Relaxed structures: Mg2Hg4Se5S

In Mg2Hg4Se5S, every Hg atom was replaced by Zn or Cd. Each began in the structure of Mg2Hg4Se5S, and the atoms and the lattice relaxed within its symmetry.

Mg2Hg4Se5S (P1), relaxed in HSE06:
12
Lattice="-4.2904 -0.015 -6.0627 -4.2634 -0.0158 6.0436 2.1214 6.4424 3.0308" pbc="T T T"
Se -4.231 2.151 -1.565
Hg -4.229 0.009 0.022
Hg -4.306 4.35 -0.048
Se -6.467 0.034 1.486
Se -2.162 4.269 1.531
Se -6.423 4.29 1.571
Hg -2.146 2.042 3.01
Mg -6.389 2.128 2.985
Mg 2.057 6.436 3.081
Se -4.329 2.045 4.536
S 0.033 6.43 4.491
Hg -4.26 4.271 6.021

Mg2Zn4Se5S (P1), relaxed in PBEsol:
12
Lattice="-4.015 -0.0127 -5.6751 -4.0428 -0.0167 5.6948 1.9855 6.0293 2.8355" pbc="T T T"
Se -4.087 1.989 -1.362
Zn -4.047 4.074 -0.031
Mg -0.089 0.008 0.063
Se -6.054 4.022 1.354
Se -2.017 4 1.404
S -2.091 0.002 1.48
Mg -6.057 1.982 2.845
Zn -2.029 1.953 2.81
Zn -1.981 5.987 2.884
Se -4.002 5.933 4.247
Se -3.978 2.035 4.27
Zn -4.05 3.996 5.685

Mg2Zn4Se5S (P1), relaxed in r2SCAN:
12
Lattice="-4.0356 -0.0129 -5.7043 -4.0549 -0.0162 5.7181 1.9954 6.0596 2.8505" pbc="T T T"
Se -4.098 1.999 -1.378
Zn -4.068 4.093 -0.034
Mg -0.08 0.007 0.058
Se -6.081 4.04 1.365
Se -2.028 4.021 1.411
S -2.087 0.001 1.477
Zn -2.037 1.962 2.824
Mg -6.077 1.994 2.854
Zn -1.991 6.019 2.898
Se -4.001 2.04 4.288
Se -4.023 5.972 4.27
Zn -4.061 4.016 5.707

Mg2Cd4Se5S (P1), relaxed in HSE06:
12
Lattice="-4.2708 -0.0155 -6.0349 -4.2583 -0.0157 6.0261 2.112 6.4133 3.0173" pbc="T T T"
Se -4.228 2.134 -1.547
Cd -4.213 0.004 0.036
Cd -4.291 4.324 -0.043
Se -6.443 0.029 1.488
Se -2.153 4.255 1.521
Se -6.404 4.27 1.565
Cd -2.142 2.041 2.987
Mg -6.387 2.119 2.992
Mg 2.047 6.41 3.067
Se -4.313 2.042 4.519
S 0.027 6.401 4.481
Cd -4.257 4.25 6.006

Mg2Cd4Se5S (P1), relaxed in PBEsol:
12
Lattice="-4.2379 -0.0149 -5.9886 -4.2248 -0.0155 5.9794 2.0954 6.3634 2.994" pbc="T T T"
Se -4.203 2.117 -1.529
Cd -4.178 0 0.035
Cd -4.259 4.293 -0.045
Se -6.384 0.018 1.475
Se -6.355 4.239 1.54
Se -2.137 4.221 1.507
Cd -2.125 2.027 2.963
Mg -6.334 2.102 2.966
Mg 2.029 6.36 3.046
Se -4.269 2.036 4.486
S 0.014 6.353 4.455
Cd -4.224 4.217 5.96

Mg2Cd4Se5S (P1), relaxed in r2SCAN:
12
Lattice="-4.2647 -0.0156 -6.0261 -4.2516 -0.0157 6.0168 2.1092 6.4044 3.0129" pbc="T T T"
Se -4.221 2.131 -1.545
Cd -4.207 0.004 0.038
Cd -4.287 4.32 -0.044
Se -6.435 0.031 1.486
Se -2.15 4.248 1.519
Se -6.395 4.263 1.564
Cd -2.14 2.037 2.984
Mg -6.377 2.116 2.987
Mg 2.047 6.4 3.061
Se -4.308 2.037 4.511
S 0.03 6.392 4.473
Cd -4.248 4.243 5.994

Mg2Cd4Se5S (P1), held on the lattice of Mg2Hg4Se5S, relaxed in HSE06:
12
Lattice="-4.2904 -0.015 -6.0628 -4.2632 -0.0156 6.0436 2.1213 6.4425 3.031" pbc="T T T"
Se -4.244 2.144 -1.556
Cd -4.223 0.004 0.03
Cd -4.302 4.344 -0.05
Se -6.46 0.029 1.488
Se -2.159 4.275 1.524
Se -6.423 4.289 1.562
Mg -6.401 2.129 2.995
Cd -2.143 2.051 2.994
Mg 2.057 6.439 3.08
Se -4.32 2.053 4.531
S 0.03 6.43 4.499
Cd -4.261 4.269 6.023

Mg2Cd4Se5S (P1), held on the lattice of Mg2Hg4Se5S, relaxed in PBEsol:
12
Lattice="-4.2643 -0.0142 -6.0314 -4.2318 -0.0145 6.0083 2.1071 6.4078 3.0155" pbc="T T T"
Se -4.226 2.132 -1.542
Cd -4.274 4.324 -0.054
Cd -4.193 0 0.027
Se -6.407 0.017 1.477
Se -6.381 4.27 1.538
Se -2.146 4.251 1.513
Cd -2.127 2.043 2.975
Mg -6.354 2.118 2.973
Mg 2.043 6.405 3.065
Se -4.28 2.054 4.507
S 0.018 6.398 4.484
Cd -4.231 4.248 5.988

Mg2Cd4Se5S (P1), held on the lattice of Mg2Hg4Se5S, relaxed in r2SCAN:
12
Lattice="-4.2922 -0.0148 -6.0654 -4.2601 -0.0157 6.0427 2.122 6.4462 3.0321" pbc="T T T"
Se -4.245 2.145 -1.558
Cd -4.303 4.348 -0.052
Cd -4.222 0.003 0.03
Se -6.46 0.03 1.486
Se -2.159 4.277 1.524
Se -6.422 4.292 1.562
Mg -6.398 2.13 2.992
Cd -2.142 2.052 2.994
Mg 2.061 6.443 3.078
Se -4.32 2.053 4.53
S 0.034 6.434 4.499
Cd -4.256 4.272 6.02
